Relaxed structures: WMoSe3Te

One point defect at a time was put into WMoSe3Te: Se vacancy (site 3 of 3); Te vacancy; Se-on-Te antisite. The perfect cell has 24 atoms. Its lattice was held, and the atoms relaxed.

A neutral Se vacancy (site 3 of 3) in WMoSe3Te (P3m1), 24-atom cell, relaxed in PBE+D3(BJ) (VASP):
{"group": "P3m1", "cell": {"a": 6.662, "c": 13.012}, "sites": [["Mo", "1a", 0, 0, 0.2612], ["Mo", "3d", 0.0001, 0.5001, 0.2618], ["Se", "1a", 0, 0, 0.8775], ["Se", "1c", "2/3", "1/3", 0.3877], ["Se", "3d", 0.0063, 0.5032, 0.8708], ["Se", "3d", 0.1662, 0.3324, 0.3878], ["Se", "3d", 0.5005, 0.001, 0.6176], ["Te", "1c", "2/3", "1/3", 0.1156], ["Te", "3d", 0.1669, 0.3338, 0.1156], ["W", "1c", "2/3", "1/3", 0.7448], ["W", "3d", 0.1589, 0.3179, 0.745]]}

A neutral Te vacancy in WMoSe3Te (P3m1), 24-atom cell, relaxed in PBE+D3(BJ) (VASP):
{"group": "P3m1", "cell": {"a": 6.662, "c": 13.012}, "sites": [["Mo", "1a", 0, 0, 0.2604], ["Mo", "3d", 0.5087, 0.0173, 0.2602], ["Se", "1a", 0, 0, 0.6182], ["Se", "1a", 0, 0, 0.8746], ["Se", "1c", "2/3", "1/3", 0.3913], ["Se", "3d", 0.0006, 0.5003, 0.6182], ["Se", "3d", 0.1705, 0.341, 0.3836], ["Se", "3d", 0.5006, 0.0012, 0.8747], ["Te", "3d", 0.1663, 0.3326, 0.1148], ["W", "1c", "2/3", "1/3", 0.746], ["W", "3d", 0.1668, 0.3335, 0.7467]]}

A neutral Se-on-Te antisite in WMoSe3Te (P3m1), 24-atom cell, relaxed in PBE+D3(BJ) (VASP):
{"group": "P3m1", "cell": {"a": 6.662, "c": 13.012}, "sites": [["Mo", "1a", 0, 0, 0.2592], ["Mo", "3d", 0.5022, 0.0045, 0.2586], ["Se", "1a", 0, 0, 0.618], ["Se", "1a", 0, 0, 0.8742], ["Se", "1c", "2/3", "1/3", 0.13], ["Se", "1c", "2/3", "1/3", 0.3875], ["Se", "3d", 0.0004, 0.5002, 0.6179], ["Se", "3d", 0.1672, 0.3344, 0.3845], ["Se", "3d", 0.5005, 0.0011, 0.8745], ["Te", "3d", 0.1667, 0.3334, 0.1133], ["W", "1c", "2/3", "1/3", 0.7459], ["W", "3d", 0.1668, 0.3336, 0.7464]]}
